Relaxed structures: Ga2Se2Te

In Ga2Se2Te, every Ga atom was replaced by Al or Sb. Each began in the structure of Ga2Se2Te, and the atoms and the lattice relaxed within its symmetry.

Al2Se2Te (R3m), held on the lattice of Ga2Se2Te, relaxed in PBE+D3(BJ) (Quantum ESPRESSO):
{"group": "R3m", "cell": {"a": 3.757, "c": 28.141}, "sites": [["Al", "3a", 0, 0, 0.3911], ["Al", "3a", 0, 0, 0.603], ["Se", "3a", 0, 0, 0.767], ["Se", "3a", 0, 0, 0.9952], ["Te", "3a", 0, 0, 0.2146]]}
